Relaxed structures: GaAlN2

Hydrostatic pressure was applied to GaAlN2. The atoms and the lattice relaxed at each pressure.

GaAlN2 (R-3m), at 4 GPa, relaxed in r2SCAN (VASP):
{"group": "R-3m", "cell": {"a": 2.907, "c": 14.251}, "sites": [["Al", "3b", 0, 0, 0.5], ["Ga", "3a", 0, 0, 0], ["N", "6c", 0, 0, 0.2464]]}

GaAlN2 (R-3m), at 4 GPa, relaxed in PBEsol (Quantum ESPRESSO):
{"group": "R-3m", "cell": {"a": 2.911, "c": 14.264}, "sites": [["Al", "3b", 0, 0, 0.5], ["Ga", "3a", 0, 0, 0], ["N", "6c", 0, 0, 0.2466]]}

GaAlN2 (R-3m), at 4 GPa, relaxed in r2SCAN-L (VASP):
{"group": "R-3m", "cell": {"a": 2.909, "c": 14.271}, "sites": [["Al", "3b", 0, 0, 0.5], ["Ga", "3a", 0, 0, 0], ["N", "6c", 0, 0, 0.2461]]}

GaAlN2 (R-3m), at 4 GPa, relaxed in HSE06 (VASP):
{"group": "R-3m", "cell": {"a": 2.903, "c": 14.228}, "sites": [["Al", "3b", 0, 0, 0.5], ["Ga", "3a", 0, 0, 0], ["N", "6c", 0, 0, 0.2466]]}

GaAlN2 (R-3m), at 8 GPa, relaxed in r2SCAN (VASP):
{"group": "R-3m", "cell": {"a": 2.894, "c": 14.184}, "sites": [["Al", "3b", 0, 0, 0.5], ["Ga", "3a", 0, 0, 0], ["N", "6c", 0, 0, 0.2464]]}

GaAlN2 (R-3m), at 8 GPa, relaxed in PBEsol (Quantum ESPRESSO):
{"group": "R-3m", "cell": {"a": 2.897, "c": 14.194}, "sites": [["Al", "3b", 0, 0, 0.5], ["Ga", "3a", 0, 0, 0], ["N", "6c", 0, 0, 0.2465]]}

GaAlN2 (R-3m), at 8 GPa, relaxed in r2SCAN-L (VASP):
{"group": "R-3m", "cell": {"a": 2.896, "c": 14.204}, "sites": [["Al", "3b", 0, 0, 0.5], ["Ga", "3a", 0, 0, 0], ["N", "6c", 0, 0, 0.2461]]}

GaAlN2 (R-3m), at 8 GPa, relaxed in HSE06 (VASP):
{"group": "R-3m", "cell": {"a": 2.889, "c": 14.163}, "sites": [["Al", "3b", 0, 0, 0.5], ["Ga", "3a", 0, 0, 0], ["N", "6c", 0, 0, 0.2466]]}

GaAlN2 (R-3m), at 12 GPa, relaxed in r2SCAN (VASP):
{"group": "R-3m", "cell": {"a": 2.881, "c": 14.122}, "sites": [["Al", "3b", 0, 0, 0.5], ["Ga", "3a", 0, 0, 0], ["N", "6c", 0, 0, 0.2464]]}

GaAlN2 (R-3m), at 12 GPa, relaxed in r2SCAN-L (VASP):
{"group": "R-3m", "cell": {"a": 2.883, "c": 14.141}, "sites": [["Al", "3b", 0, 0, 0.5], ["Ga", "3a", 0, 0, 0], ["N", "6c", 0, 0, 0.246]]}

GaAlN2 (R-3m), at 12 GPa, relaxed in HSE06 (VASP):
{"group": "R-3m", "cell": {"a": 2.877, "c": 14.101}, "sites": [["Al", "3b", 0, 0, 0.5], ["Ga", "3a", 0, 0, 0], ["N", "6c", 0, 0, 0.2465]]}

GaAlN2 (R-3m), at 16 GPa, relaxed in r2SCAN (VASP):
{"group": "R-3m", "cell": {"a": 2.869, "c": 14.062}, "sites": [["Al", "3b", 0, 0, 0.5], ["Ga", "3a", 0, 0, 0], ["N", "6c", 0, 0, 0.2463]]}

GaAlN2 (R-3m), at 16 GPa, relaxed in PBEsol (Quantum ESPRESSO):
{"group": "R-3m", "cell": {"a": 2.871, "c": 14.068}, "sites": [["Al", "3b", 0, 0, 0.5], ["Ga", "3a", 0, 0, 0], ["N", "6c", 0, 0, 0.2465]]}

GaAlN2 (R-3m), at 16 GPa, relaxed in r2SCAN-L (VASP):
{"group": "R-3m", "cell": {"a": 2.87, "c": 14.082}, "sites": [["Al", "3b", 0, 0, 0.5], ["Ga", "3a", 0, 0, 0], ["N", "6c", 0, 0, 0.246]]}

GaAlN2 (R-3m), at 16 GPa, relaxed in HSE06 (VASP):
{"group": "R-3m", "cell": {"a": 2.865, "c": 14.043}, "sites": [["Al", "3b", 0, 0, 0.5], ["Ga", "3a", 0, 0, 0], ["N", "6c", 0, 0, 0.2465]]}

GaAlN2 (R-3m), at 16 GPa, relaxed in LDA (SIESTA):
{"group": "R-3m", "cell": {"a": 2.855, "c": 13.988}, "sites": [["Al", "3b", 0, 0, 0.5], ["Ga", "3a", 0, 0, 0], ["N", "6c", 0, 0, 0.2463]]}
